Relaxed structures: Al2NP

In Al2NP, every P atom was replaced by As or Sb. Each began in the structure of Al2NP, and the atoms and the lattice relaxed within its symmetry.

Al2NP (Pmma), unstable to distortion according to a learned potential, relaxed in HSE06+D3 (VASP):
{"group": "Pmma", "cell": {"a": 4.939, "b": 3.518, "c": 6.493}, "sites": [["Al", "2e", 0.25, 0, 0.1378], ["Al", "2f", 0.25, 0.5, 0.729], ["N", "2e", 0.25, 0, 0.8564], ["P", "2f", 0.25, 0.5, 0.3535]]}

Al2NP (Pmma), unstable to distortion according to a learned potential, relaxed in rev-vdW-DF2 (VASP):
{"group": "Pmma", "cell": {"a": 4.995, "b": 3.547, "c": 6.54}, "sites": [["Al", "2e", 0.25, 0, 0.1372], ["Al", "2f", 0.25, 0.5, 0.7279], ["N", "2e", 0.25, 0, 0.8553], ["P", "2f", 0.25, 0.5, 0.3525]]}

Al2NP (Pmma), unstable to distortion according to a learned potential, relaxed in BEEF-vdW (VASP):
{"group": "Pmma", "cell": {"a": 5.047, "b": 3.552, "c": 6.532}, "sites": [["Al", "2e", 0.25, 0, 0.1365], ["Al", "2f", 0.25, 0.5, 0.7258], ["N", "2e", 0.25, 0, 0.8542], ["P", "2f", 0.25, 0.5, 0.3509]]}

Al2NAs (Pmma), unstable to distortion according to a learned potential, relaxed in HSE06+D3 (VASP):
{"group": "Pmma", "cell": {"a": 5.08, "b": 3.566, "c": 6.681}, "sites": [["Al", "2e", 0.25, 0, 0.1315], ["Al", "2f", 0.25, 0.5, 0.7396], ["As", "2f", 0.25, 0.5, 0.3548], ["N", "2e", 0.25, 0, 0.8587]]}

Al2NAs (Pmma), unstable to distortion according to a learned potential, relaxed in rev-vdW-DF2 (VASP):
{"group": "Pmma", "cell": {"a": 5.115, "b": 3.596, "c": 6.785}, "sites": [["Al", "2e", 0.25, 0, 0.1307], ["Al", "2f", 0.25, 0.5, 0.7411], ["As", "2f", 0.25, 0.5, 0.3549], ["N", "2e", 0.25, 0, 0.8594]]}

Al2NAs (Pmma), unstable to distortion according to a learned potential, relaxed in r2SCAN+D3(BJ) (VASP):
{"group": "Pmma", "cell": {"a": 5.086, "b": 3.571, "c": 6.672}, "sites": [["Al", "2e", 0.25, 0, 0.1309], ["Al", "2f", 0.25, 0.5, 0.7377], ["As", "2f", 0.25, 0.5, 0.3534], ["N", "2e", 0.25, 0, 0.8576]]}

Al2NAs (Pmma), unstable to distortion according to a learned potential, relaxed in BEEF-vdW (VASP):
{"group": "Pmma", "cell": {"a": 5.188, "b": 3.606, "c": 6.779}, "sites": [["Al", "2e", 0.25, 0, 0.1302], ["Al", "2f", 0.25, 0.5, 0.7404], ["As", "2f", 0.25, 0.5, 0.3539], ["N", "2e", 0.25, 0, 0.8587]]}

Al2NAs (Pmma), held on the lattice of Al2NP, relaxed in HSE06+D3 (VASP):
{"group": "Pmma", "cell": {"a": 4.939, "b": 3.518, "c": 6.493}, "sites": [["Al", "2e", 0.25, 0, 0.1349], ["Al", "2f", 0.25, 0.5, 0.7405], ["As", "2f", 0.25, 0.5, 0.3596], ["N", "2e", 0.25, 0, 0.8577]]}

Al2NAs (Pmma), held on the lattice of Al2NP, relaxed in rev-vdW-DF2 (VASP):
{"group": "Pmma", "cell": {"a": 4.993, "b": 3.548, "c": 6.54}, "sites": [["Al", "2e", 0.25, 0, 0.1344], ["Al", "2f", 0.25, 0.5, 0.7411], ["As", "2f", 0.25, 0.5, 0.3599], ["N", "2e", 0.25, 0, 0.857]]}

Al2NAs (Pmma), held on the lattice of Al2NP, relaxed in r2SCAN+D3(BJ) (VASP):
{"group": "Pmma", "cell": {"a": 4.928, "b": 3.522, "c": 6.492}, "sites": [["Al", "2e", 0.25, 0, 0.1347], ["Al", "2f", 0.25, 0.5, 0.7392], ["As", "2f", 0.25, 0.5, 0.3586], ["N", "2e", 0.25, 0, 0.8571]]}

Al2NAs (Pmma), held on the lattice of Al2NP, relaxed in BEEF-vdW (VASP):
{"group": "Pmma", "cell": {"a": 5.045, "b": 3.553, "c": 6.532}, "sites": [["Al", "2e", 0.25, 0, 0.134], ["Al", "2f", 0.25, 0.5, 0.7405], ["As", "2f", 0.25, 0.5, 0.3592], ["N", "2e", 0.25, 0, 0.8564]]}
